Relaxed structures: Si3N4

One point defect at a time was put into Si3N4: N vacancy (site 2 of 2); Si vacancy; Li interstitial. The perfect cell has 42 atoms. Its lattice was held, and the atoms relaxed.

A neutral N vacancy (site 2 of 2) in Si3N4 (P63/m), 42-atom cell, spin-polarized, relaxed in r2SCAN:
{"group": "P-6", "cell": {"a": 7.606, "c": 8.717}, "sites": [["N", "1e", "2/3", "1/3", 0], ["N", "2h", "1/3", "2/3", 0.1716], ["N", "2i", "2/3", "1/3", 0.3337], ["N", "3j", 0.0338, 0.333, 0], ["N", "3k", 0.3269, 0.2941, 0.5], ["N", "6l", 0.0344, 0.3343, 0.3337], ["N", "6l", 0.3293, 0.2957, 0.1668], ["Si", "3j", 0.4057, 0.2283, 0], ["Si", "3k", 0.1836, 0.4176, 0.5], ["Si", "6l", 0.1769, 0.4052, 0.1673], ["Si", "6l", 0.4056, 0.228, 0.3341]]}

A neutral N vacancy (site 2 of 2) in Si3N4 (P63/m), 42-atom cell, spin-polarized, relaxed in PBE:
{"group": "P-6", "cell": {"a": 7.664, "c": 8.779}, "sites": [["N", "1e", "2/3", "1/3", 0], ["N", "2h", "1/3", "2/3", 0.1724], ["N", "2i", "2/3", "1/3", 0.3336], ["N", "3j", 0.0335, 0.3329, 0], ["N", "3k", 0.3271, 0.2951, 0.5], ["N", "6l", 0.0336, 0.3337, 0.3338], ["N", "6l", 0.329, 0.2959, 0.1668], ["Si", "3j", 0.4058, 0.2287, 0], ["Si", "3k", 0.183, 0.418, 0.5], ["Si", "6l", 0.1764, 0.4052, 0.1674], ["Si", "6l", 0.4058, 0.2288, 0.3341]]}

A neutral N vacancy (site 2 of 2) in Si3N4 (P63/m), 42-atom cell, spin-polarized, relaxed in r2SCAN+rVV10:
{"group": "P-6", "cell": {"a": 7.597, "c": 8.71}, "sites": [["N", "1e", "2/3", "1/3", 0], ["N", "2h", "1/3", "2/3", 0.1716], ["N", "2i", "2/3", "1/3", 0.3337], ["N", "3j", 0.0335, 0.3331, 0], ["N", "3k", 0.3267, 0.2945, 0.5], ["N", "6l", 0.0341, 0.3347, 0.3338], ["N", "6l", 0.3291, 0.2958, 0.1668], ["Si", "3j", 0.4058, 0.2286, 0], ["Si", "3k", 0.1837, 0.4184, 0.5], ["Si", "6l", 0.1765, 0.4052, 0.1673], ["Si", "6l", 0.4056, 0.2283, 0.3341]]}

A neutral Si vacancy in Si3N4 (P63/m), 42-atom cell, spin-polarized, relaxed in r2SCAN:
41
Lattice="6.5868 0 -3.8029 -6.5868 0 -3.8029 0 8.7172 0" pbc="T T T"
N 1.967 2.41 -6.251
N 1.967 8.2 -6.251
N 1.979 5.305 -6.227
Si 1.543 0.946 -5.441
Si 1.52 3.849 -5.403
Si 1.52 6.76 -5.403
N -0.18 0.946 -5.196
Si -1.148 2.393 -5.183
N -0.197 3.859 -5.202
Si -1.174 5.305 -5.225
N -0.197 6.751 -5.202
Si -1.148 8.217 -5.183
N -4.381 0.946 -4.806
N -4.395 3.857 -4.817
N -4.395 6.752 -4.817
Si -3.888 2.408 -4.016
Si -3.897 5.305 -4.01
Si -3.888 8.202 -4.016
N 2.014 0.946 -3.799
N -2.18 2.407 -3.796
N 2.185 3.822 -3.795
N -2.185 5.305 -3.822
N 2.185 6.787 -3.795
N -2.18 8.203 -3.796
Si 3.919 3.834 -3.61
Si 3.919 6.776 -3.61
N 4.529 2.501 -2.791
N 4.404 5.305 -2.823
N 4.529 8.109 -2.791
Si 1.154 3.851 -2.393
N 0.211 5.305 -2.382
Si 1.154 6.759 -2.393
Si 1.126 0.946 -2.335
N 0.198 2.409 -2.305
N 0.198 8.201 -2.305
Si -1.532 2.409 -2.19
Si -1.521 5.305 -2.228
Si -1.532 8.2 -2.19
N -2.113 0.946 -1.527
N -2.001 3.87 -1.404
N -2.001 6.74 -1.404

A neutral Si vacancy in Si3N4 (P63/m), 42-atom cell, spin-polarized, relaxed in r2SCAN+rVV10:
41
Lattice="6.5792 0 -3.7985 -6.5792 0 -3.7985 0 8.7099 0" pbc="T T T"
N 1.968 2.409 -6.245
N 1.977 5.3 -6.222
N 1.968 8.192 -6.245
Si 1.55 0.945 -5.433
Si 1.519 3.846 -5.398
Si 1.519 6.754 -5.398
N -0.173 0.945 -5.185
Si -1.145 2.389 -5.177
N -0.197 3.855 -5.196
Si -1.172 5.3 -5.219
N -0.197 6.746 -5.196
Si -1.145 8.212 -5.177
N -4.374 0.945 -4.802
N -4.389 3.854 -4.815
N -4.389 6.747 -4.815
Si -3.881 2.406 -4.014
Si -3.893 5.3 -4.009
Si -3.881 8.195 -4.014
N 2.023 0.945 -3.792
N -2.176 2.404 -3.791
N 2.181 3.82 -3.791
N -2.183 5.3 -3.818
N 2.181 6.78 -3.791
N -2.176 8.197 -3.791
Si 3.913 3.829 -3.603
Si 3.913 6.772 -3.603
N 4.523 2.491 -2.791
N 4.397 5.3 -2.817
N 4.523 8.11 -2.791
Si 1.149 3.847 -2.392
N 0.208 5.3 -2.379
Si 1.149 6.753 -2.392
Si 1.126 0.945 -2.333
N 0.195 2.405 -2.302
N 0.195 8.195 -2.302
Si -1.534 2.406 -2.184
Si -1.522 5.3 -2.224
Si -1.534 8.194 -2.184
N -2.121 0.945 -1.519
N -2.003 3.867 -1.401
N -2.003 6.734 -1.401

A neutral Li interstitial in Si3N4 (P63/m), 42-atom cell, relaxed in r2SCAN:
{"group": "P-3", "cell": {"a": 7.606, "c": 8.717}, "sites": [["Li", "1a", 0, 0, 0], ["N", "2d", "1/3", "2/3", 0.2474], ["N", "2d", "1/3", "2/3", 0.583], ["N", "2d", "1/3", "2/3", 0.9175], ["N", "6g", 0.0308, 0.3222, 0.0825], ["N", "6g", 0.0312, 0.3314, 0.7497], ["N", "6g", 0.0313, 0.3302, 0.4162], ["Si", "6g", 0.175, 0.4079, 0.9151], ["Si", "6g", 0.1756, 0.4061, 0.5826], ["Si", "6g", 0.1757, 0.406, 0.2508]]}

A neutral Li interstitial in Si3N4 (P63/m), 42-atom cell, relaxed in PBE:
{"group": "P-3", "cell": {"a": 7.664, "c": 8.779}, "sites": [["Li", "1a", 0, 0, 0], ["N", "2d", "1/3", "2/3", 0.2475], ["N", "2d", "1/3", "2/3", 0.5831], ["N", "2d", "1/3", "2/3", 0.9178], ["N", "6g", 0.0307, 0.3215, 0.0826], ["N", "6g", 0.031, 0.3299, 0.4163], ["N", "6g", 0.031, 0.3315, 0.7497], ["Si", "6g", 0.1745, 0.4078, 0.9152], ["Si", "6g", 0.1752, 0.4061, 0.5826], ["Si", "6g", 0.1753, 0.4059, 0.2509]]}

A neutral Li interstitial in Si3N4 (P63/m), 42-atom cell, relaxed in r2SCAN+rVV10:
{"group": "P-3", "cell": {"a": 7.597, "c": 8.71}, "sites": [["Li", "1a", 0, 0, 0], ["N", "2d", "1/3", "2/3", 0.2473], ["N", "2d", "1/3", "2/3", 0.583], ["N", "2d", "1/3", "2/3", 0.9175], ["N", "6g", 0.0304, 0.3223, 0.0825], ["N", "6g", 0.0307, 0.3314, 0.7497], ["N", "6g", 0.0308, 0.3302, 0.4162], ["Si", "6g", 0.1745, 0.4079, 0.9151], ["Si", "6g", 0.1751, 0.4061, 0.5826], ["Si", "6g", 0.1752, 0.406, 0.2508]]}
